Relaxed structures from a DFT study of S on O's site in WO3 (P21/c)

They can include metastable forms and reference structures, such as a clean host or a free molecule. Learned potentials proposed many of the starting structures, and made any amorphous part.

A periodic cell (O47SW16), relaxed in r2SCAN:
64
Lattice="0 -10.3897 0 10.5708 0 0.0118 5.0934 -5.1948 7.7434" pbc="T T T"
O 3.964 -6.822 0.04
O 4.043 -1.672 0.039
O 9.246 -1.618 0.044
O 9.32 -6.852 0.107
O 7.645 -5.302 1.542
O 2.454 -10.633 1.618
W 1.27 -9.23 1.62
W 1.242 -3.976 1.642
W 6.452 -3.885 1.635
O 7.715 -10.562 1.706
O 5.017 -10.169 1.691
O 10.3 -10.151 1.679
W 6.525 -9.178 1.653
O 2.398 -5.409 1.701
O 4.991 -4.935 1.667
O 10.26 -4.882 1.678
O 2.961 -8.113 2.137
O 5.556 -7.518 2.124
O 10.787 -2.329 2.148
W 3.903 -11.764 2.241
W 9.216 -11.782 2.204
O 8.08 -7.977 2.193
W 3.945 -6.616 2.175
W 9.011 -6.45 2.231
O 2.823 -2.811 2.197
O 8.084 -2.795 2.183
O 5.502 -2.319 2.247
S 11.096 -7.279 2.692
O 6.484 -9.413 3.812
O 6.514 -4.254 3.815
O 11.781 -4.181 3.808
O 9.185 -11.374 3.917
O 3.834 -11.335 3.937
O 11.872 -9.595 3.882
O 3.895 -6.217 3.891
O 8.895 -5.998 3.919
O 4.919 -13.211 5.545
O 7.611 -12.831 5.535
W 6.445 -9.021 5.526
W 11.738 -9.045 5.542
O 10.206 -8.008 5.478
O 12.906 -7.662 5.536
O 7.599 -7.626 5.548
W 6.455 -3.832 5.519
W 11.736 -3.814 5.525
O 10.202 -13.205 5.567
O 12.896 -12.815 5.586
O 4.911 -8.031 5.571
O 7.937 -10.244 6.028
O 5.329 -5.408 6.04
O 10.606 -5.405 5.991
O 13.207 -5.063 6.016
W 9.124 -11.62 6.072
W 14.42 -11.628 6.141
O 5.35 -10.61 6.059
O 10.62 -10.591 6.102
W 9.114 -6.434 6.085
W 14.405 -6.433 6.07
O 7.909 -5.052 6.147
O 13.226 -10.252 6.175
O 11.691 -14.005 7.676
O 6.368 -13.926 7.688
O 6.438 -8.779 7.673
O 11.604 -8.654 7.68

A periodic cell (O47SW16, charge +2), relaxed in r2SCAN:
64
Lattice="0 -10.3897 0 10.5708 0 0.0118 5.0934 -5.1948 7.7434" pbc="T T T"
O 9.387 -6.764 0.119
O 3.951 -6.737 0.088
O 4.068 -1.638 0.061
O 9.29 -1.555 0.06
O 2.393 -10.727 1.603
O 7.556 -5.375 1.625
O 7.689 -10.611 1.704
O 5.008 -10.167 1.743
W 1.329 -9.25 1.656
W 6.523 -9.2 1.678
O 4.885 -4.914 1.699
O 10.117 -4.764 1.708
W 6.379 -3.881 1.671
W 11.684 -3.869 1.715
O 10.303 -10.071 1.767
O 1.869 -5.876 1.824
O 3.076 -8.227 2.103
O 8.199 -8.018 2.113
O 2.866 -2.952 2.138
O 8.109 -2.822 2.134
O 10.816 -2.282 2.086
W 3.872 -11.821 2.204
W 9.148 -11.744 2.184
O 5.63 -7.499 2.181
W 4.017 -6.692 2.168
W 8.972 -6.408 2.159
O 5.513 -2.31 2.244
S 11.427 -6.941 2.625
O 6.538 -9.361 3.798
O 11.857 -9.445 3.821
O 6.512 -4.215 3.806
O 11.767 -4.142 3.806
O 3.781 -11.411 3.898
O 9.178 -11.421 3.902
O 3.856 -6.255 3.865
O 8.971 -6.143 3.89
W 6.464 -9.007 5.522
W 11.744 -9.016 5.532
O 10.213 -8.006 5.5
W 6.466 -3.812 5.521
W 11.74 -3.805 5.546
O 4.925 -13.204 5.572
O 10.2 -13.207 5.62
O 7.617 -12.814 5.564
O 12.895 -12.811 5.633
O 4.931 -8.02 5.602
O 7.604 -7.614 5.614
O 12.907 -7.647 5.604
O 5.358 -10.604 5.979
O 10.639 -10.599 6.05
O 7.96 -10.235 5.996
O 5.351 -5.394 6.013
O 10.631 -5.409 5.985
O 13.224 -5.044 6.009
W 9.135 -11.605 6.088
W 14.434 -11.612 6.126
O 13.232 -10.243 6.123
W 9.134 -6.422 6.095
W 14.425 -6.409 6.077
O 7.943 -5.039 6.103
O 11.674 -14.023 7.709
O 6.409 -13.938 7.729
O 6.469 -8.902 7.724
O 11.586 -8.729 7.709

A periodic cell (O47SW16, charge +4), relaxed in r2SCAN:
64
Lattice="0 -10.3897 0 10.5708 0 0.0118 5.0934 -5.1948 7.7434" pbc="T T T"
O 1.291 -3.668 0.003
O 4.008 -6.762 0.114
O 4.087 -1.627 0.082
O 9.314 -1.549 0.121
O 0.872 -8.567 0.224
S 0.41 -7.051 0.545
O 2.337 -10.75 1.538
O 7.651 -5.491 1.589
O 4.984 -10.165 1.742
W 6.44 -9.053 1.732
W 6.526 -3.971 1.726
W 1.147 -3.815 1.745
O 7.637 -10.627 1.812
O 2.433 -5.353 1.827
O 5.046 -4.974 1.833
O 10.284 -4.972 1.83
O 10.264 -10.132 1.943
W 1.337 -9.418 2.011
W 4.04 -1.468 2.028
O 8.208 -8.056 2.108
O 2.66 -8.01 2.127
O 5.461 -7.553 2.148
O 8.135 -2.917 2.125
O 2.885 -2.829 2.136
W 9.031 -11.713 2.234
W 3.778 -6.503 2.219
W 9.054 -6.478 2.195
O 10.781 -2.32 2.162
O 5.568 -2.367 2.297
O 3.734 -11.291 3.809
O 6.647 -4.253 3.823
O 11.863 -9.396 3.881
O 6.566 -9.321 3.852
O 9.115 -6.23 3.926
O 11.85 -4.125 3.867
O 9.085 -11.511 3.971
O 3.847 -6.308 3.957
O 4.898 -13.199 5.417
W 6.389 -3.795 5.496
W 6.646 -9.103 5.594
O 10.155 -8.007 5.575
W 11.915 -3.925 5.61
O 10.216 -13.257 5.695
O 7.546 -12.813 5.742
O 12.882 -12.76 5.676
W 3.779 -11.478 5.66
W 11.649 -8.939 5.713
O 4.935 -8.047 5.698
O 12.841 -7.601 5.699
O 7.586 -7.544 5.656
O 5.345 -10.626 5.897
O 10.648 -10.608 6.041
O 7.989 -10.224 6.027
O 10.614 -5.417 5.979
O 13.268 -5.046 6.028
W 9.243 -11.789 6.112
O 13.255 -10.169 6.144
W 14.561 -6.563 6.128
W 9.066 -6.321 6.081
O 5.378 -5.376 6.065
O 7.931 -4.959 6.222
O 11.686 -14.048 7.743
O 14.615 -12.077 7.704
O 11.59 -8.783 7.738

A periodic cell (O47SW16, charge +1, atomic moments summing to 0.7 μB), relaxed in r2SCAN:
64
Lattice="0 -10.3897 0 10.5708 0 0.0118 5.0934 -5.1948 7.7434" pbc="T T T"
O 3.983 -6.803 0.046
O 9.348 -6.839 0.127
O 4.063 -1.669 0.054
O 9.262 -1.597 0.057
O 7.613 -5.302 1.528
O 2.435 -10.667 1.583
W 1.301 -9.258 1.626
W 6.422 -3.835 1.644
O 7.71 -10.577 1.72
O 4.999 -10.164 1.707
O 10.307 -10.132 1.712
W 6.524 -9.198 1.664
O 2.401 -5.423 1.711
O 4.987 -4.918 1.679
O 10.266 -4.926 1.703
W 1.253 -3.985 1.658
O 2.943 -8.104 2.12
O 5.561 -7.521 2.128
O 10.788 -2.348 2.141
W 3.901 -11.764 2.248
W 9.219 -11.791 2.203
O 8.103 -7.979 2.182
W 3.964 -6.615 2.177
W 8.934 -6.404 2.187
O 2.831 -2.821 2.19
O 8.087 -2.81 2.172
O 5.511 -2.295 2.28
S 11.135 -7.231 2.77
O 6.492 -9.398 3.811
O 6.52 -4.248 3.81
O 11.79 -4.177 3.814
O 9.191 -11.389 3.912
O 3.808 -11.332 3.937
O 11.873 -9.548 3.852
O 3.906 -6.226 3.892
O 8.895 -6.047 3.899
O 4.927 -13.196 5.544
O 7.621 -12.831 5.54
W 6.452 -9.017 5.528
W 11.746 -9.033 5.538
O 10.214 -7.999 5.459
W 6.459 -3.821 5.514
W 11.74 -3.814 5.534
O 10.21 -13.202 5.578
O 12.904 -12.817 5.61
O 4.922 -8.022 5.586
O 12.914 -7.661 5.552
O 7.608 -7.626 5.572
O 5.343 -10.604 6.048
O 7.937 -10.248 6.024
O 5.339 -5.39 6.049
O 10.608 -5.407 5.984
O 13.214 -5.066 6.016
W 9.134 -11.614 6.075
W 14.421 -11.624 6.149
O 10.627 -10.58 6.084
W 9.116 -6.429 6.101
W 14.421 -6.422 6.081
O 7.918 -5.048 6.144
O 13.22 -10.251 6.177
O 11.69 -14.026 7.69
O 6.373 -13.899 7.715
O 6.434 -8.802 7.69
O 11.586 -8.639 7.685

A periodic cell (O47SW16, charge +3, atomic moments summing to 1 μB), relaxed in r2SCAN:
64
Lattice="0 -10.3897 0 10.5708 0 0.0118 5.0934 -5.1948 7.7434" pbc="T T T"
O 9.566 -6.944 0.031
O 0.982 -8.628 0.108
O 4.032 -6.759 0.104
O 4.037 -1.603 0.058
O 9.305 -1.542 0.113
S 0.507 -7.154 0.544
O 2.309 -10.691 1.621
O 7.631 -5.484 1.581
W 6.433 -9.056 1.737
W 1.148 -3.831 1.736
O 7.599 -10.656 1.816
O 4.946 -10.137 1.75
O 2.447 -5.349 1.815
O 10.324 -5.05 1.797
O 5.033 -4.961 1.841
W 6.47 -3.909 1.813
O 10.221 -10.105 1.908
W 3.959 -1.409 2.003
W 11.842 -9.357 2.092
O 8.168 -8.064 2.13
O 2.677 -7.995 2.115
O 5.472 -7.548 2.147
O 8.139 -2.917 2.129
O 2.841 -2.809 2.126
O 10.755 -2.35 2.144
W 9.023 -11.71 2.218
W 3.781 -6.51 2.211
W 8.995 -6.459 2.163
O 5.532 -2.334 2.218
O 6.616 -4.195 3.827
O 3.786 -11.336 3.857
O 6.535 -9.364 3.854
O 11.84 -9.357 3.902
O 3.863 -6.298 3.949
O 9.073 -6.212 3.907
O 11.852 -4.128 3.865
O 9.101 -11.494 3.955
O 4.903 -13.217 5.436
W 6.423 -3.794 5.543
W 6.647 -9.11 5.593
O 10.152 -8.011 5.605
O 7.568 -7.549 5.625
W 11.921 -3.926 5.61
O 10.215 -13.263 5.685
O 7.553 -12.786 5.725
O 12.888 -12.77 5.709
W 3.821 -11.51 5.681
O 4.927 -8.065 5.694
O 12.861 -7.583 5.704
W 11.682 -8.925 5.842
O 5.368 -10.635 5.953
O 10.668 -10.622 6.03
O 8.014 -10.208 6.019
W 9.095 -6.351 6.043
O 10.633 -5.425 5.972
O 13.288 -5.035 6.015
W 9.264 -11.777 6.099
O 13.263 -10.188 6.112
W 14.573 -6.564 6.115
O 5.397 -5.398 6.053
O 7.948 -4.962 6.157
O 11.679 -14.062 7.746
O 6.39 -8.86 7.741
O 11.6 -8.77 7.743

A periodic cell (O47SW16, charge +6), relaxed in r2SCAN:
64
Lattice="0 -10.3897 0 10.5708 0 0.0118 5.0934 -5.1948 7.7434" pbc="T T T"
O 6.821 -8.752 0.05
O 4.062 -6.724 0.117
O 4.026 -1.701 0.112
O 9.292 -1.57 0.11
S 9.604 -8.29 0.42
O 0.579 -8.145 0.697
O 2.391 -10.653 1.473
O 4.964 -10.151 1.511
O 7.498 -5.447 1.608
W 6.473 -9.261 1.698
O 10.374 -5.16 1.727
W 1.375 -3.971 1.709
W 6.388 -3.826 1.724
O 7.728 -10.586 1.825
O 2.477 -5.395 1.802
O 4.977 -4.914 1.822
O 10.381 -10.279 1.9
O 9.023 -8.039 1.946
W 3.93 -1.398 2.046
W 11.93 -9.367 2.093
O 2.764 -8.029 2.122
O 8.078 -2.932 2.12
W 9.194 -11.879 2.241
O 5.58 -7.559 2.163
W 3.985 -6.633 2.231
O 2.853 -2.806 2.247
O 10.744 -2.509 2.153
W 8.993 -6.128 2.254
O 5.519 -2.252 2.318
O 3.779 -11.158 3.786
O 6.63 -9.244 3.768
O 6.558 -4.209 3.8
O 11.887 -9.394 3.896
O 3.941 -6.326 3.948
O 11.753 -4.253 3.855
O 9.161 -11.58 3.954
O 8.964 -6.013 3.977
O 12.934 -12.77 5.449
W 6.663 -9.049 5.532
O 10.194 -7.895 5.51
W 6.417 -3.787 5.481
O 4.92 -13.168 5.594
O 7.631 -7.536 5.629
W 11.918 -3.886 5.558
O 10.279 -13.212 5.74
O 7.589 -12.836 5.747
W 3.803 -11.429 5.66
W 11.633 -8.889 5.742
O 5.005 -8 5.701
O 12.888 -7.614 5.689
O 5.344 -10.565 5.89
O 10.633 -10.534 6.028
O 7.978 -10.238 5.955
O 13.267 -5.052 5.996
W 9.247 -11.748 6.122
W 14.563 -6.525 6.133
O 5.375 -5.307 6.146
O 10.587 -5.346 6.111
O 13.246 -10.172 6.168
W 9.065 -6.274 6.155
O 7.888 -4.942 6.307
O 14.357 -12.064 7.703
O 6.508 -8.875 7.743
O 11.508 -8.682 7.733

A periodic cell (O47SW16, charge +5, atomic moments summing to 1 μB), relaxed in r2SCAN:
64
Lattice="0 -10.3897 0 10.5708 0 0.0118 5.0934 -5.1948 7.7434" pbc="T T T"
O 4.039 -6.774 0.117
O 3.997 -1.694 0.089
O 9.277 -1.559 0.099
S 9.598 -8.312 0.452
O 11.102 -8.049 0.829
O 2.349 -10.654 1.471
O 4.962 -10.156 1.524
O 7.548 -5.393 1.59
W 6.469 -9.237 1.678
O 10.385 -5.198 1.748
W 1.383 -3.96 1.72
W 6.479 -3.715 1.734
O 7.716 -10.581 1.846
O 2.49 -5.441 1.828
O 5.043 -4.927 1.815
O 10.38 -10.236 1.865
O 8.9 -8.072 1.906
W 3.888 -11.743 2.024
W 1.445 -9.271 2.119
O 5.599 -7.587 2.147
O 8.055 -2.845 2.139
O 10.705 -2.526 2.139
W 9.28 -11.744 2.249
O 2.802 -8.058 2.16
W 4.053 -6.479 2.219
W 8.991 -6.144 2.242
O 2.812 -2.812 2.216
O 5.466 -2.278 2.296
O 3.766 -11.186 3.797
O 6.604 -9.284 3.789
O 11.749 -4.264 3.849
O 6.567 -4.221 3.788
O 11.844 -9.422 3.915
O 9.222 -11.53 3.976
O 4.002 -6.298 3.956
O 8.945 -6.037 3.976
O 12.92 -12.788 5.451
W 6.664 -9.086 5.542
O 10.177 -7.919 5.508
W 6.423 -3.799 5.468
O 4.92 -13.187 5.582
O 7.613 -7.554 5.628
W 11.922 -3.914 5.559
O 10.266 -13.233 5.726
O 7.584 -12.839 5.723
W 3.799 -11.453 5.667
O 4.994 -8.028 5.715
O 12.888 -7.619 5.655
W 11.633 -8.889 5.766
O 5.342 -10.595 5.905
O 7.987 -10.251 5.962
O 13.272 -5.065 5.969
W 9.265 -11.768 6.125
O 10.64 -10.548 6.096
W 14.579 -6.545 6.124
W 9.053 -6.294 6.128
O 10.58 -5.372 6.089
O 13.246 -10.182 6.155
O 5.383 -5.318 6.157
O 7.884 -4.944 6.283
O 11.882 -13.999 7.741
O 14.334 -12.089 7.696
O 6.502 -8.915 7.744
O 11.546 -8.636 7.717

A periodic cell (O47SW16), relaxed in r2SCAN:
64
Lattice="0 -10.3897 0 10.5708 0 0.0118 5.0934 -5.1948 7.7434" pbc="T T T"
O 9.175 -1.65 0.036
O 4.04 -1.647 0.041
O 3.81 -6.89 0.059
O 9.374 -6.908 0.079
O 6.627 -3.45 0.066
O 2.489 -10.533 1.464
O 10.325 -10.207 1.509
W 1.258 -9.208 1.518
O 5.043 -5.031 1.643
W 1.236 -3.939 1.647
O 7.729 -10.534 1.7
O 5.058 -10.201 1.664
W 6.527 -9.138 1.653
O 7.751 -5.368 1.659
O 2.442 -5.331 1.713
O 10.343 -5.021 1.687
W 6.538 -4.042 1.752
O 5.429 -7.579 2.125
O 10.721 -2.374 2.126
W 3.955 -11.772 2.202
W 9.17 -11.763 2.216
O 2.733 -7.999 2.241
O 8.057 -7.961 2.192
O 10.763 -7.649 2.247
W 3.863 -6.602 2.203
W 9.271 -6.616 2.219
O 2.748 -2.736 2.166
O 8.05 -2.771 2.304
O 5.442 -2.411 2.275
O 6.483 -9.379 3.802
O 6.493 -4.325 3.816
O 11.774 -4.159 3.82
O 3.829 -11.295 3.895
O 9.22 -11.297 3.913
S 11.81 -10.065 3.917
O 3.901 -6.159 3.906
O 9.174 -6.155 3.915
O 7.616 -12.811 5.439
O 4.918 -13.192 5.476
W 6.454 -8.989 5.516
O 7.607 -7.595 5.548
O 12.881 -7.598 5.528
W 6.447 -3.773 5.508
W 11.75 -3.775 5.534
O 10.225 -13.135 5.579
O 12.907 -12.765 5.574
O 4.914 -7.985 5.564
O 10.205 -7.98 5.588
W 11.734 -8.954 5.778
O 5.359 -10.585 6.026
O 7.921 -10.222 6.016
O 10.618 -5.342 6.042
O 13.219 -5.012 6.021
W 9.126 -11.589 6.127
W 14.42 -11.584 6.137
W 9.127 -6.382 6.087
W 14.422 -6.394 6.088
O 5.331 -5.366 6.12
O 7.923 -5.023 6.097
O 13.275 -10.214 6.328
O 10.566 -10.554 6.376
O 6.418 -13.801 7.598
O 11.708 -13.945 7.684
O 6.406 -8.77 7.675

A periodic cell (O47SW16, charge +2), relaxed in r2SCAN:
64
Lattice="0 -10.3897 0 10.5708 0 0.0118 5.0934 -5.1948 7.7434" pbc="T T T"
O 9.264 -6.881 0.036
O 3.987 -1.704 0.014
O 3.706 -6.96 0.136
O 6.662 -3.451 0.067
O 9.097 -1.68 0.065
O 10.41 -10.22 1.278
O 2.556 -10.475 1.518
W 1.273 -9.196 1.499
O 5.125 -10.261 1.583
W 6.483 -9.085 1.647
O 10.406 -5.073 1.616
W 1.229 -3.926 1.635
O 7.816 -5.272 1.7
O 5.099 -5.073 1.662
O 7.813 -10.452 1.811
O 2.497 -5.327 1.799
W 6.515 -4.048 1.868
O 10.738 -2.383 2.046
W 9.179 -1.33 1.992
O 5.369 -7.611 2.1
W 3.945 -11.776 2.191
O 7.997 -7.89 2.227
O 10.726 -7.707 2.205
W 9.266 -6.615 2.216
O 2.75 -2.732 2.207
O 5.454 -2.425 2.243
W 3.784 -6.616 2.274
O 2.677 -8.012 2.424
O 8.075 -2.655 2.405
O 9.798 -10.902 3.719
O 6.388 -9.395 3.793
O 6.478 -4.332 3.83
O 11.69 -4.191 3.812
O 3.867 -11.284 3.871
S 11.376 -10.398 3.883
O 9.226 -6.15 3.906
O 3.953 -6.169 3.97
O 7.682 -12.848 5.366
O 4.97 -13.162 5.484
O 12.951 -12.872 5.496
W 6.479 -9.045 5.503
O 7.631 -7.658 5.478
O 12.88 -7.719 5.509
W 6.49 -3.765 5.544
W 11.749 -3.826 5.52
O 10.238 -13.088 5.606
O 4.937 -7.976 5.641
O 10.204 -8.041 5.561
O 7.895 -10.332 5.904
W 11.697 -8.965 5.967
O 13.152 -5.118 5.978
W 14.408 -11.628 6.087
O 5.29 -10.559 6.072
O 13.152 -10.291 6.092
W 9.104 -6.42 6.072
W 14.447 -6.426 6.054
O 10.559 -5.341 6.077
O 7.869 -5.086 6.076
W 9.129 -11.661 6.242
O 5.266 -5.332 6.18
O 10.491 -10.557 6.535
O 6.516 -13.77 7.584
O 11.762 -13.948 7.68
O 6.507 -8.808 7.668

A periodic cell (O47SW16, charge +4), relaxed in r2SCAN:
64
Lattice="0 -10.3897 0 10.5708 0 0.0118 5.0934 -5.1948 7.7434" pbc="T T T"
O 9.275 -6.718 0.045
O 9.181 -1.663 0.037
O 3.987 -1.561 0.035
O 3.832 -6.893 0.077
O 10.409 -10.135 1.468
W 1.279 -9.091 1.496
O 5.046 -5.009 1.624
O 5.075 -10.194 1.71
W 6.499 -9.093 1.677
O 2.46 -5.347 1.749
O 7.74 -5.301 1.745
O 10.349 -4.996 1.728
W 1.245 -3.935 1.658
O 7.788 -10.496 1.795
O 2.454 -10.448 1.785
W 6.486 -4.029 1.87
W 9.178 -1.379 1.93
O 8.063 -7.92 2.148
O 5.416 -7.548 2.138
O 2.784 -2.746 2.134
O 10.76 -2.317 2.109
W 3.935 -11.758 2.198
O 10.787 -7.639 2.237
W 9.26 -6.583 2.22
O 5.488 -2.39 2.167
W 3.84 -6.577 2.274
O 8.09 -2.72 2.295
O 2.73 -7.965 2.398
O 9.569 -11.046 3.833
O 6.507 -9.341 3.828
O 6.432 -4.298 3.818
O 11.797 -4.14 3.832
O 3.899 -11.423 3.915
O 9.179 -6.198 3.924
O 3.97 -6.084 3.969
S 11.096 -10.84 4.327
O 7.586 -12.773 5.369
W 6.444 -8.962 5.534
O 12.868 -7.536 5.473
W 6.417 -3.854 5.547
W 11.706 -3.79 5.542
O 4.946 -13.207 5.575
O 10.162 -13.19 5.564
O 12.901 -12.818 5.636
O 10.203 -8.073 5.559
O 4.898 -7.976 5.567
O 7.604 -7.581 5.585
O 10.703 -10.744 5.941
O 13.19 -10.187 5.898
O 5.339 -10.574 6.01
W 11.776 -8.833 5.957
W 14.446 -6.355 6.02
O 10.669 -5.418 6.014
O 7.986 -4.963 6.007
W 8.924 -11.745 6.131
W 14.416 -11.588 6.068
O 7.974 -10.231 6.052
W 9.127 -6.383 6.067
O 13.273 -5.016 6.054
O 5.4 -5.38 6.167
O 6.576 -13.795 7.577
O 11.674 -13.999 7.699
O 6.394 -8.799 7.684
O 11.779 -8.673 7.749

A periodic cell (O47SW16, charge +1, atomic moments summing to 0.7 μB), relaxed in r2SCAN:
64
Lattice="0 -10.3897 0 10.5708 0 0.0118 5.0934 -5.1948 7.7434" pbc="T T T"
O 4.052 -1.668 0.012
O 9.173 -1.636 0.035
O 3.795 -6.895 0.051
O 9.362 -6.889 0.058
O 6.633 -3.43 0.098
O 2.487 -10.535 1.448
O 10.343 -10.211 1.524
W 1.266 -9.215 1.52
O 5.065 -10.223 1.642
W 6.516 -9.137 1.64
W 1.227 -3.942 1.639
O 7.74 -10.533 1.717
O 7.748 -5.36 1.661
O 2.45 -5.348 1.724
O 5.055 -5.037 1.663
O 10.348 -5.044 1.678
W 6.533 -4.073 1.859
O 5.413 -7.592 2.091
O 2.751 -2.745 2.143
O 10.714 -2.39 2.095
W 3.954 -11.784 2.182
W 9.159 -11.763 2.211
O 8.05 -7.953 2.167
W 3.833 -6.618 2.208
W 9.282 -6.633 2.217
O 2.724 -8.029 2.277
O 10.76 -7.671 2.263
O 8.049 -2.769 2.339
O 5.44 -2.417 2.29
O 6.474 -9.37 3.792
O 6.502 -4.336 3.832
O 11.767 -4.16 3.808
O 3.796 -11.279 3.866
O 9.282 -11.272 3.904
S 11.803 -10.153 3.94
O 3.918 -6.178 3.908
O 9.158 -6.166 3.91
O 4.922 -13.179 5.446
O 7.617 -12.807 5.428
W 6.46 -9.001 5.507
O 10.211 -8.03 5.546
O 7.611 -7.597 5.542
W 11.75 -3.793 5.523
W 6.441 -3.748 5.544
O 10.227 -13.138 5.583
O 12.913 -12.785 5.566
O 4.921 -7.981 5.572
O 12.879 -7.617 5.553
O 5.341 -10.588 6.001
O 7.918 -10.239 5.99
W 11.717 -8.885 5.967
O 10.621 -5.37 6.009
O 13.227 -5.032 5.993
W 9.139 -11.597 6.128
W 14.406 -11.589 6.116
W 9.1 -6.367 6.068
W 14.456 -6.387 6.089
O 5.353 -5.352 6.146
O 7.939 -5.003 6.119
O 13.254 -10.208 6.264
O 10.565 -10.545 6.4
O 6.414 -13.788 7.595
O 11.713 -13.974 7.669
O 6.413 -8.799 7.664

A periodic cell (O47SW16, charge +3, atomic moments summing to 0.7 μB), relaxed in r2SCAN:
64
Lattice="0 -10.3897 0 10.5708 0 0.0118 5.0934 -5.1948 7.7434" pbc="T T T"
O 9.282 -6.884 0.033
O 3.979 -1.669 0.041
O 3.72 -6.953 0.119
O 6.676 -3.4 0.136
O 10.398 -10.254 1.234
W 1.255 -9.226 1.445
O 2.528 -10.496 1.547
O 5.143 -10.291 1.625
O 5.076 -5.093 1.637
O 10.386 -5.065 1.649
W 6.481 -9.087 1.666
O 7.79 -5.329 1.7
W 1.198 -3.896 1.655
O 2.463 -5.354 1.801
W 9.113 -1.414 1.772
O 7.841 -10.479 1.875
W 6.505 -4.108 1.948
O 5.359 -7.633 2.084
O 10.727 -2.368 2.094
W 3.957 -11.802 2.208
O 8.012 -7.915 2.217
O 10.741 -7.733 2.177
W 3.745 -6.629 2.188
W 9.275 -6.631 2.214
O 2.745 -2.754 2.203
O 8.078 -2.733 2.342
O 5.44 -2.461 2.291
O 2.673 -8.034 2.383
O 9.851 -10.887 3.838
O 6.403 -9.378 3.809
O 6.474 -4.377 3.839
O 11.7 -4.196 3.824
O 3.833 -11.297 3.886
S 11.234 -10.183 3.874
O 3.946 -6.184 3.93
O 9.244 -6.203 3.91
O 7.694 -12.815 5.316
O 4.988 -13.158 5.483
O 12.936 -12.867 5.512
W 6.489 -9.046 5.518
O 7.627 -7.651 5.511
O 12.865 -7.708 5.485
W 11.742 -3.831 5.531
O 10.229 -13.101 5.608
O 10.205 -8.051 5.637
O 4.93 -7.983 5.636
W 6.528 -3.729 5.558
O 7.913 -10.317 5.926
W 3.903 -6.4 5.867
O 7.888 -5.066 6.048
O 13.172 -5.116 5.969
W 14.409 -11.628 6.086
O 5.286 -10.555 6.069
O 13.137 -10.287 6.111
W 11.738 -8.927 6.098
W 9.114 -6.428 6.09
O 5.282 -5.342 6.144
O 10.569 -5.35 6.081
W 9.162 -11.637 6.223
O 10.534 -10.565 6.546
O 6.538 -13.775 7.544
O 11.766 -13.992 7.694
O 6.474 -8.807 7.685
O 14.14 -6.936 7.736

A periodic cell (O47SW16, charge +6), relaxed in r2SCAN:
64
Lattice="0 -10.3897 0 10.5708 0 0.0118 5.0934 -5.1948 7.7434" pbc="T T T"
O 9.302 -6.597 0.023
O 4.065 -1.517 0.021
O 3.947 -6.888 0.097
O 6.641 -3.47 0.08
O 10.419 -10.178 1.473
W 1.284 -9.133 1.52
W 6.398 -8.938 1.645
O 7.766 -10.515 1.689
O 2.44 -5.335 1.684
O 5.046 -5.001 1.705
W 1.163 -3.822 1.67
O 2.471 -10.448 1.815
O 5.09 -10.168 1.757
O 7.743 -5.33 1.773
O 10.365 -5.009 1.846
W 9.065 -1.325 1.815
O 8.073 -7.949 2.016
W 6.51 -4.063 1.988
O 2.799 -2.743 2.029
W 3.981 -11.775 2.198
O 5.397 -7.512 2.182
W 9.285 -6.613 2.218
O 8.101 -2.741 2.229
O 5.511 -2.385 2.217
O 10.788 -7.687 2.272
W 3.719 -6.485 2.265
O 10.76 -2.33 2.269
O 2.721 -7.948 2.395
O 9.492 -11.167 3.796
O 6.636 -9.342 3.823
O 3.867 -11.465 3.918
O 9.115 -6.299 3.925
O 6.498 -4.249 3.882
O 12.023 -4.189 3.875
O 3.855 -6.019 3.985
S 10.865 -11.621 4.352
O 10.368 -12.896 5.138
O 4.884 -7.983 5.424
O 7.655 -12.726 5.466
W 6.41 -9.087 5.522
O 4.982 -13.167 5.614
O 10.233 -8.061 5.559
O 12.832 -7.443 5.592
W 11.898 -4.052 5.605
W 6.409 -3.825 5.634
O 12.915 -12.76 5.707
O 10.698 -10.684 5.71
O 7.564 -7.582 5.698
O 13.181 -10.088 5.837
O 5.375 -10.574 5.893
W 3.979 -6.466 5.933
O 10.635 -5.332 5.894
W 14.289 -11.581 6.036
W 9.006 -6.443 6.047
O 8.006 -4.941 6.029
W 11.788 -8.791 6.079
O 5.442 -5.406 6.129
W 8.885 -11.632 6.187
O 7.998 -10.117 6.233
O 13.372 -4.968 6.16
O 11.516 -13.916 7.64
O 6.588 -13.808 7.598
O 6.202 -8.76 7.691
O 14.385 -6.921 7.724

A periodic cell (O47SW16, charge +5, atomic moments summing to 0.7 μB), relaxed in r2SCAN:
64
Lattice="0 -10.3897 0 10.5708 0 0.0118 5.0934 -5.1948 7.7434" pbc="T T T"
O 3.846 -6.863 0.072
O 9.283 -6.737 0.052
O 6.74 -3.395 0.112
O 3.992 -1.559 0.059
O 10.384 -10.18 1.428
W 1.256 -9.149 1.514
O 5.073 -5.001 1.599
O 7.773 -10.525 1.738
O 5.081 -10.196 1.718
W 6.455 -9.033 1.687
O 10.372 -5.019 1.732
W 1.184 -3.848 1.657
W 9.07 -1.403 1.715
O 2.451 -10.461 1.828
O 2.467 -5.315 1.774
O 7.753 -5.338 1.789
W 6.514 -4.061 1.994
O 5.414 -7.53 2.123
O 10.754 -2.299 2.086
W 3.963 -11.773 2.233
O 8.083 -7.947 2.165
W 9.285 -6.61 2.24
W 3.782 -6.535 2.17
O 2.776 -2.739 2.159
O 5.486 -2.408 2.242
O 2.743 -7.951 2.341
O 10.801 -7.694 2.277
O 8.096 -2.769 2.276
O 9.47 -11.195 3.778
O 6.529 -9.351 3.823
O 3.902 -11.406 3.946
O 9.226 -6.233 3.942
O 3.959 -6.071 3.937
O 6.423 -4.338 3.877
O 11.767 -4.123 3.851
S 10.948 -11.021 4.145
O 7.548 -12.758 5.421
W 6.458 -8.956 5.525
O 4.913 -7.976 5.534
O 12.848 -7.528 5.461
O 4.952 -13.225 5.623
O 10.178 -13.133 5.601
O 12.89 -12.782 5.612
O 10.245 -8.094 5.647
O 7.622 -7.575 5.585
W 6.417 -3.916 5.637
W 11.71 -3.778 5.56
O 10.72 -10.652 5.661
W 3.854 -6.344 5.826
O 13.174 -10.168 5.95
O 5.346 -10.57 6.024
O 8.013 -10.193 6.039
O 10.671 -5.397 6.042
O 7.995 -4.974 6.005
O 13.288 -4.986 6.039
W 8.878 -11.75 6.11
W 14.446 -11.607 6.079
W 11.847 -8.824 6.123
W 9.165 -6.419 6.09
O 5.397 -5.418 6.191
O 6.586 -13.824 7.601
O 11.674 -13.965 7.707
O 6.394 -8.793 7.678
O 14.217 -6.935 7.67
